Relaxed structures: InGa2Al5N8

One point defect at a time was put into InGa2Al5N8: N vacancy (next to 2 Al, 1 Ga and 1 In); Ga-on-Al antisite (site 2 of 2); Ga vacancy. The perfect cell has 32 atoms. Its lattice was held, and the atoms relaxed.

InGa2Al5N8 (P-4m2), relaxed in HSE06:
{"group": "P-4m2", "cell": {"a": 6.332, "c": 4.464}, "sites": [["Al", "1a", 0, 0, 0], ["Al", "4i", 0.2442, 0.2442, 0.5], ["Ga", "2g", 0, 0.5, 0.9973], ["In", "1b", 0.5, 0.5, 0], ["N", "4j", 0, 0.2423, 0.2486], ["N", "4k", 0.2342, 0.5, 0.7173]]}

InGa2Al5N8 (P-4m2), relaxed in PBEsol:
{"group": "P-4m2", "cell": {"a": 6.345, "c": 4.471}, "sites": [["Al", "1a", 0, 0, 0], ["Al", "4i", 0.2442, 0.2442, 0.5], ["Ga", "2g", 0, 0.5, 0.9981], ["In", "1b", 0.5, 0.5, 0], ["N", "4j", 0, 0.2425, 0.2487], ["N", "4k", 0.2337, 0.5, 0.7175]]}

InGa2Al5N8 (P-4m2), relaxed in r2SCAN:
{"group": "P-4m2", "cell": {"a": 6.338, "c": 4.471}, "sites": [["Al", "1a", 0, 0, 0], ["Al", "4i", 0.2441, 0.2441, 0.5], ["Ga", "2g", 0, 0.5, 0.9975], ["In", "1b", 0.5, 0.5, 0], ["N", "4j", 0, 0.2421, 0.2488], ["N", "4k", 0.2336, 0.5, 0.7166]]}

A neutral N vacancy (next to 2 Al, 1 Ga and 1 In) in InGa2Al5N8 (P-4m2), 32-atom cell, spin-polarized, relaxed in HSE06:
31
Lattice="6.3321 0 4.4644 0 6.3321 4.4644 0 -6.3321 4.4644" pbc="T T T"
N 1.531 -0.012 1.11
Al 1.528 -1.561 2.236
Al 1.566 1.542 2.203
N 3.132 1.458 3.246
N 0.017 1.497 3.287
N 0.002 -1.531 3.376
Ga 0.05 -3.166 4.486
Al 0.004 0.026 4.466
Ga 3.142 -0.048 4.456
In 3.122 3.166 4.478
Al 0.004 6.306 4.466
N 4.789 -0.062 5.579
N 1.531 0.012 5.574
N 1.595 -3.166 5.687
N 1.346 3.166 5.688
N 4.853 3.166 5.705
Al 1.566 -1.542 6.667
Al 4.772 1.538 6.68
Al 1.528 1.561 6.7
Al 4.757 -4.794 6.805
Al 4.757 -1.538 6.805
N 3.132 -1.458 7.711
N 3.154 1.516 7.658
N 3.154 4.817 7.658
N 0.017 -1.497 7.751
N 0.002 1.531 7.84
Ga 6.236 3.166 8.803
Ga 3.142 0.048 8.92
In 3.475 3.166 9.016
N 4.789 0.062 10.044
Al 4.772 -1.538 11.145

A neutral N vacancy (next to 2 Al, 1 Ga and 1 In) in InGa2Al5N8 (P-4m2), 32-atom cell, spin-polarized, relaxed in PBEsol:
31
Lattice="6.3446 0 4.4706 0 6.3446 4.4706 0 -6.3446 4.4706" pbc="T T T"
N 1.534 -0.014 1.112
Al 1.535 -1.567 2.241
Al 1.567 1.545 2.204
N 3.138 1.458 3.247
N 0.017 1.498 3.292
Ga 0.047 -3.172 4.488
Al 0.004 0.021 4.47
Ga 3.147 -0.045 4.465
In 3.131 3.172 4.481
Al 0.004 6.324 4.47
N 4.797 -0.05 5.585
N 1.534 0.014 5.583
N 1.59 -3.172 5.693
N 1.353 3.172 5.695
N 4.866 3.172 5.714
Al 1.567 -1.545 6.674
Al 4.78 1.546 6.694
Al 1.535 1.567 6.712
Al 4.761 -4.811 6.8
Al 4.761 -1.533 6.8
N 3.138 -1.458 7.718
N 3.163 1.524 7.681
N 3.163 4.821 7.681
N 0.017 -1.498 7.763
N 6.341 -1.54 7.842
Ga 6.253 3.172 8.816
Ga 3.147 0.045 8.935
In 3.498 3.172 9.056
N 4.797 0.05 10.055
Al 4.78 -1.546 11.165
N 6.341 1.54 12.313

A neutral N vacancy (next to 2 Al, 1 Ga and 1 In) in InGa2Al5N8 (P-4m2), 32-atom cell, spin-polarized, relaxed in r2SCAN:
31
Lattice="6.3378 0 4.471 0 6.3378 4.471 0 -6.3378 4.471" pbc="T T T"
N 1.53 -0.013 1.112
Al 1.532 -1.565 2.24
Al 1.565 1.542 2.205
N 3.133 1.453 3.247
N 0.016 1.496 3.29
N 0.001 -1.532 3.377
Ga 0.05 -3.169 4.49
Al 0.004 0.025 4.471
Ga 3.144 -0.049 4.463
In 3.127 3.169 4.48
Al 0.004 6.313 4.471
N 4.794 -0.058 5.587
N 1.53 0.013 5.583
N 1.59 -3.169 5.698
N 1.348 3.169 5.698
N 4.862 3.169 5.716
Al 1.565 -1.542 6.676
Al 4.775 1.541 6.69
Al 1.532 1.565 6.711
Al 4.759 -4.802 6.813
Al 4.759 -1.536 6.813
N 3.133 -1.453 7.718
N 3.159 1.52 7.671
N 3.159 4.817 7.671
N 0.016 -1.496 7.761
N 0.001 1.532 7.848
Ga 6.243 3.169 8.816
Ga 3.144 0.049 8.934
In 3.492 3.169 9.049
N 4.794 0.058 10.058
Al 4.775 -1.541 11.161

A neutral Ga-on-Al antisite (site 2 of 2) in InGa2Al5N8 (P-4m2), 32-atom cell, relaxed in HSE06:
{"group": "I-42m", "cell": {"a": 8.955, "c": 8.929}, "sites": [["Al", "2b", 0, 0, 0.5], ["Al", "16j", 0.0001, 0.2449, 0.2506], ["Ga", "2a", 0, 0, 0], ["Ga", "8i", 0.2492, 0.2492, 0.4987], ["In", "4c", 0, 0.5, 0], ["N", "8i", 0.1208, 0.1208, 0.6246], ["N", "8i", 0.1244, 0.1244, 0.1272], ["N", "16j", 0.1326, 0.3669, 0.859]]}

A neutral Ga-on-Al antisite (site 2 of 2) in InGa2Al5N8 (P-4m2), 32-atom cell, relaxed in PBEsol:
{"group": "I-42m", "cell": {"a": 8.973, "c": 8.941}, "sites": [["Al", "2b", 0, 0, 0.5], ["Al", "16j", 0.0001, 0.2448, 0.7495], ["Ga", "2a", 0, 0, 0], ["Ga", "8i", 0.2493, 0.2493, 0.499], ["In", "4c", 0, 0.5, 0], ["N", "8i", 0.1209, 0.1209, 0.6246], ["N", "8i", 0.1244, 0.1244, 0.1271], ["N", "16j", 0.1329, 0.3668, 0.8591]]}

A neutral Ga-on-Al antisite (site 2 of 2) in InGa2Al5N8 (P-4m2), 32-atom cell, relaxed in r2SCAN:
{"group": "I-42m", "cell": {"a": 8.963, "c": 8.942}, "sites": [["Al", "2b", 0, 0, 0.5], ["Al", "16j", 0, 0.2448, 0.7494], ["Ga", "2a", 0, 0, 0], ["Ga", "8i", 0.2493, 0.2493, 0.4987], ["In", "4c", 0, 0.5, 0], ["N", "8i", 0.1207, 0.1207, 0.6246], ["N", "8i", 0.1244, 0.1244, 0.1273], ["N", "16j", 0.1329, 0.3667, 0.8586]]}

A neutral Ga vacancy in InGa2Al5N8 (P-4m2), 32-atom cell, spin-polarized, relaxed in HSE06:
{"group": "Fmm2", "cell": {"a": 12.664, "b": 12.664, "c": 8.929}, "sites": [["Al", "8d", 0.2494, 0, 0.2547], ["Al", "16e", 0.1279, 0.1262, 0.4951], ["Al", "16e", 0.1288, 0.12, 0.0037], ["Ga", "4a", 0, 0, 0.2528], ["Ga", "8b", 0.25, 0.25, 0.248], ["In", "8c", 0, 0.2413, 0.7493], ["N", "8c", 0, 0.1192, 0.9058], ["N", "8c", 0, 0.1202, 0.3888], ["N", "8d", 0.1296, 0, 0.1306], ["N", "8d", 0.146, 0, 0.6058], ["N", "16e", 0.133, 0.2498, 0.1095], ["N", "16e", 0.2486, 0.1221, 0.8742]]}

A neutral Ga vacancy in InGa2Al5N8 (P-4m2), 32-atom cell, spin-polarized, relaxed in PBEsol:
{"group": "Fmm2", "cell": {"a": 12.689, "b": 12.689, "c": 8.941}, "sites": [["Al", "8d", 0.2495, 0, 0.7532], ["Al", "16e", 0.1277, 0.1246, 0.4962], ["Al", "16e", 0.1297, 0.1205, 0.0036], ["Ga", "4a", 0, 0, 0.252], ["Ga", "8b", 0.25, 0.25, 0.2488], ["In", "8c", 0, 0.2422, 0.7491], ["N", "8c", 0, 0.1196, 0.3881], ["N", "8c", 0, 0.1218, 0.9075], ["N", "8d", 0.1294, 0, 0.1296], ["N", "8d", 0.1449, 0, 0.6067], ["N", "16e", 0.1334, 0.2498, 0.6093], ["N", "16e", 0.2487, 0.1223, 0.8737]]}

A neutral Ga vacancy in InGa2Al5N8 (P-4m2), 32-atom cell, spin-polarized, relaxed in r2SCAN:
{"group": "Fmm2", "cell": {"a": 12.676, "b": 12.676, "c": 8.942}, "sites": [["Al", "8d", 0.2499, 0, 0.254], ["Al", "16e", 0.1278, 0.1255, 0.4956], ["Al", "16e", 0.1292, 0.1202, 0.0036], ["Ga", "4a", 0, 0, 0.2524], ["Ga", "8b", 0.25, 0.25, 0.2484], ["In", "8c", 0, 0.2416, 0.749], ["N", "8c", 0, 0.1198, 0.3889], ["N", "8c", 0, 0.1205, 0.9072], ["N", "8d", 0.1297, 0, 0.13], ["N", "8d", 0.1454, 0, 0.6063], ["N", "16e", 0.1335, 0.2499, 0.109], ["N", "16e", 0.2487, 0.122, 0.8741]]}
